Monoclinic ScAl2B5N8 from first principles

This crystal was modelled from Al3B5N8 (Cm; itself made from BN by substitution) by replacing 33.3% of the Al by Sc in an ordered pattern.

The geometry is from r2SCAN (VASP, 520 eV cutoff) under symmetry constraints. Single-point runs followed with the hybrid HSE06 (Quantum ESPRESSO). Values from PBEsol (Quantum ESPRESSO) follow a separate relaxation.

Computing times, on virtual CPUs of a shared Intel Xeon server
Method | k-points | One run
r2SCAN (VASP) | 5×5×5 | not given
r2SCAN (GPAW) | 5×5×5 | not given
PBEsol (Quantum ESPRESSO) | 5×5×5 | 2.6 min on 2 CPUs
mBJ (VASP) | 5×5×5 | not given
HSE06 (Quantum ESPRESSO) | 3×3×3 | 8.7 min on 16 CPUs
One run is the wall time to compute the 16-atom cell from scratch, at fixed geometry with those k-points, plus any analysis of its bands, orbitals and charges, which differs between methods.

The HSE06 k-mesh misses a band edge, which was reached by a step of 0.11 eV along the r2SCAN bands.

data_ScAl2B5N8
_symmetry_space_group_name_H-M 'Cm'
_symmetry_Int_Tables_number 8
_cell_length_a 9.721
_cell_length_b 5.66
_cell_length_c 4.914
_cell_angle_alpha 90
_cell_angle_beta 110.57
_cell_angle_gamma 90
loop_
_atom_site_label
_atom_site_fract_x
_atom_site_fract_y
_atom_site_fract_z
B1 0.247 0.2574 0.9997
B2 0.7494 0 0.494
B3 0.002 0.2367 0.5024
N1 0.7976 0 0.8454
N2 0.3064 0 0.9437
N3 0.3141 0.2905 0.3498
N4 0.0684 0.2511 0.8498
N5 0.0475 0 0.3881
N6 0.5693 0 0.4043
Sc1 0.2645 0 0.5148
Al1 0.9961 0 0.9901
Al2 0.5063 0 0.0161

Band gap (eV): r2SCAN gives 2.80, HSE06 gives 3.72, PBEsol gives 2.23
Formation energy (eV/atom): r2SCAN gives −1.024, PBEsol gives −0.997
Volume per atom (Å³): r2SCAN gives 7.91, PBEsol gives 7.86
Harmonic-mean electron mass (m_e): r2SCAN gives 0.482, PBEsol gives 0.494

In r2SCAN the gap is indirect; the valence edge is mainly N p; the conduction edge is mainly Sc d and B p.

At 0 K, the machine-learned potential PET-OMat-S finds no imaginary vibration in a supercell of 32 atoms.